Computed properties of Cs2HfWCl6 (P-3m1)

Cs2HfWCl6 was built from Cs2TiWI6 (P-3m1; itself made from CsVBr3 by substitution) by replacing I by Cl, then replacing Ti by Hf.

VASP relaxed the cell in PBE, with PBE PAW potentials (Cl, Cs_sv, Hf_pv, W_sv), a 450 eV cutoff, Gaussian smearing of 0.1 eV. A copy was also relaxed with the machine-learned potential PET-MAD-S 1.6.

Computing times, on virtual CPUs of a shared server
Method | k-points | One run
PBE (VASP) | 5×5×6 | 3 min on 1 CPU
r2SCAN (VASP) | 5×5×6 | 9.7 min on 1 CPU
PET-MAD-S 1.6 | n/a | under 1 s on 1 CPU
One run is the wall time to compute the 10-atom cell from scratch, at fixed geometry with those k-points, plus any analysis of its bands, orbitals and charges, which differs between methods.

A machine-learned potential finds that this structure, once disturbed, distorts and gains at least 7 meV per atom. Spin-orbit coupling is left out of the properties listed below, though the crystal holds W.

The crystal is trigonal (P-3m1). Its primitive cell in POSCAR format:
Cs2HfWCl6
1.0
7.9288 0 0
-3.9644 6.8665 0
0 0 5.3424
Hf Cl Cs W
1 6 2 1
Direct
0 0 0
0.1611 0.8389 0.2584
0.8389 0.6778 0.7416
0.1611 0.3222 0.2584
0.8389 0.1611 0.7416
0.3222 0.1611 0.7416
0.6778 0.8389 0.2584
0.6667 0.3333 0.2456
0.3333 0.6667 0.7544
0 0 0.5

At 0 K, PBE finds it unstable, with imaginary vibration at the zone centre (down to 121i cm⁻¹).

Property | PBE | PET-MAD-S 1.6
Band gap (eV) | 0.53 | n/a
Formation energy (eV/atom) | −1.296 | −1.524
Volume per atom (Å³) | 29.09 | 27.29
Bulk modulus (GPa) | n/a | 24
Harmonic-mean electron mass (m_e) | 0.118 | n/a
Harmonic-mean hole mass (m_e) | 1.23 | n/a
Highest TO phonon at Γ (cm⁻¹) | 262 | 286

In PBE the gap is indirect; the valence edge is mainly W d; the conduction edge is mainly Hf d.